Computed properties of PtTa2Se6 (C2/m)

The starting structure is a calculated one, made by putting other elements into a structure from the Materials Project or the Crystallography Open Database and relaxing it with the learned potential PET-OMat.

The geometry is from r2SCAN+rVV10 (our DFT code, 500 eV cutoff) under symmetry constraints. Values from rVV10 (our DFT code) follow a separate relaxation.

Computing times, on virtual CPUs of a shared AMD EPYC server
Method | k-points | One run
r2SCAN+rVV10 (our DFT code) | 9×9×9 | 2.3 min on 2 CPUs
r2SCAN+rVV10 (VASP) | 9×9×9 | not given
rVV10 (our DFT code) | 9×9×9 | 2 min on 2 CPUs
r2SCAN (our DFT code) | 9×9×9 | 65 s on 6 CPUs
HSE06 (our DFT code) | 9×9×9 | 94 s on 16 CPUs
One run is the wall time to compute the 9-atom cell from scratch, at fixed geometry with those k-points, plus any analysis of its bands, orbitals and charges, which differs between methods.

The density of states is a broadened average over interpolated bands, and can be 20% or more from the value at the Fermi level itself.

data_PtTa2Se6
_symmetry_space_group_name_H-M 'C2/m'
_symmetry_Int_Tables_number 12
_cell_length_a 12.637
_cell_length_b 3.385
_cell_length_c 10.485
_cell_angle_alpha 90
_cell_angle_beta 116.64
_cell_angle_gamma 90
loop_
_atom_site_label
_atom_site_fract_x
_atom_site_fract_y
_atom_site_fract_z
Se1 0.0074 0 0.2384
Se2 0.2169 0 0.1259
Se3 0.3394 0 0.4596
Ta1 0.6796 0 0.2901
Pt1 0 0 0

Formation energy (eV/atom): r2SCAN+rVV10 gives −0.780, rVV10 gives −0.617
Volume per atom (Å³): r2SCAN+rVV10 gives 22.27, rVV10 gives 23.05
Density of states within 0.4 eV of E_F (states/eV per atom): r2SCAN+rVV10 gives 0.15, rVV10 gives 0.19

It has no band gap in r2SCAN+rVV10, and the states at the Fermi level are mainly Ta d and Se p. It has none in HSE06 either.